BaCaCu2AsSb (Pmma)

BaCaCu2AsSb was modelled from Ca2Cu2AsSb (P-6m2) by rearranging the As and Sb atoms into a pattern of space group Pmma, then making a 1 + 1 superlattice of Ca and Ba (001) planes ({10-10} on the underlying hexagonal axes).

VASP relaxed the cell in r2SCAN, with PBE PAW potentials (Ca_sv, Cu, As, Sb, Ba_sv_GW), a 520 eV cutoff, Gaussian smearing of 0.1 eV. That geometry also served for the hybrid HSE06 (VASP). A copy was also relaxed with PBEsol (VASP) and the machine-learned potential PET-OMat-S.

Computing times, on virtual CPUs of a shared AMD EPYC server
Method | k-points | One run
r2SCAN (VASP) | 6×4×3 | not given
r2SCAN (GPAW) | 6×4×3 | 35 min on 8 CPUs
PBEsol (VASP) | 6×4×3 | not given
rMS-RPBEl (VASP) | 6×4×3 | not given
HSE06 (VASP) | 4×2×2 | not given
PET-OMat-S | n/a | under 1 s on 1 CPU
One run is the wall time to compute the 12-atom cell from scratch, at fixed geometry with those k-points, plus any analysis of its bands, orbitals and charges, which differs between methods.

Spin-orbit coupling is left out of the properties listed below, though the crystal holds Sb.

data_BaCaCu2AsSb
_symmetry_space_group_name_H-M 'Pmma'
_symmetry_Int_Tables_number 51
_cell_length_a 8.86
_cell_length_b 4.398
_cell_length_c 7.63
_cell_angle_alpha 90
_cell_angle_beta 90
_cell_angle_gamma 90
loop_
_atom_site_label
_atom_site_fract_x
_atom_site_fract_y
_atom_site_fract_z
Ba1 0 0 0
Ca1 0 0.5 0.5
Cu1 0.25 0.5 0.1862
Cu2 0.25 0 0.6411
As1 0.25 0 0.3336
Sb1 0.75 0.5 0.1847

Method | Band gap (eV) | Formation energy (eV/atom) | Volume per atom (Å³) | Bulk modulus (GPa)
r2SCAN | 0.00 | −0.821 | 24.78 | n/a
HSE06 | 0.26 | n/a | n/a | n/a
PBEsol | 0.00 | −0.700 | 23.92 | n/a
PET-OMat-S | n/a | −0.675 | 25.19 | 50

It has no band gap in r2SCAN.

At 0 K, PET-OMat-S finds no imaginary vibration in a supercell of 24 atoms.